Crystal record: NbCoPb (P-62m)

NbCoPb was modelled from ZrCoSn (P-62m) by replacing Zr by Nb, then replacing Sn by Pb.

Structure relaxed by PBEsol in the program VASP. Also run on that structure: r2SCAN (GPAW) and OFR2 (VASP). Relaxed separately: the machine-learned potential SevenNet-0.

Computing times, on virtual CPUs of a shared AMD EPYC server
Method | k-points | One run
PBEsol (VASP) | 5×5×8 | not given
r2SCAN (GPAW) | 5×5×8 | 7.2 min on 8 CPUs
OFR2 (VASP) | 5×5×8 | not given
SevenNet-0 | n/a | under 1 s on 1 CPU
One run is the wall time to compute the 9-atom cell from scratch, at fixed geometry with those k-points, plus any analysis of its bands, orbitals and charges, which differs between methods.

A machine-learned potential finds that this structure, once disturbed, distorts and gains at least 74 meV per atom. OFR2 is an orbital-free form of r2SCAN, made for metals, which takes the density's Laplacian in place of the kinetic energy density. The density of states is a broadened average over interpolated bands, and can be 20% or more from the value at the Fermi level itself. Bulk NbCoPb was computed with parallel spins. At its relaxed geometry under PBEsol, one antiparallel start ends within 15 meV per magnetic atom, so the true order is left open.

Formation energy (eV/atom): PBEsol gives 0.271, SevenNet-0 gives 0.225
Spin moment per atom (μB): PBEsol gives 0.13, r2SCAN gives 0.38, OFR2 gives 0.21
Volume per atom (Å³): PBEsol gives 16.69, SevenNet-0 gives 17.20
Density of states at E_F (states/eV per atom): PBEsol gives 1.11, r2SCAN gives 0.64, OFR2 gives 0.95

It has no band gap in PBEsol, and the states at the Fermi level are mainly Co d and Nb d.

At 0 K, SevenNet-0 finds it unstable against strain. In PBEsol it is unstable against its elements.

The crystal is hexagonal (P-62m). Its primitive cell in JSON:
{"lattice_angstrom": [[6.9368, 0.0, 0.0], [-3.4684, 6.0074, 0.0], [0.0, 0.0, 3.6045]], "species": ["Co", "Co", "Co", "Nb", "Nb", "Nb", "Pb", "Pb", "Pb"], "fractional": [[0.0, 0.0, 0.0], [0.6667, 0.3333, 0.5], [0.3333, 0.6667, 0.5], [0.0, 0.6067, 0.0], [0.6067, 0.0, 0.0], [0.3933, 0.3933, 0.0], [0.0, 0.2732, 0.5], [0.2732, 0.0, 0.5], [0.7268, 0.7268, 0.5]]}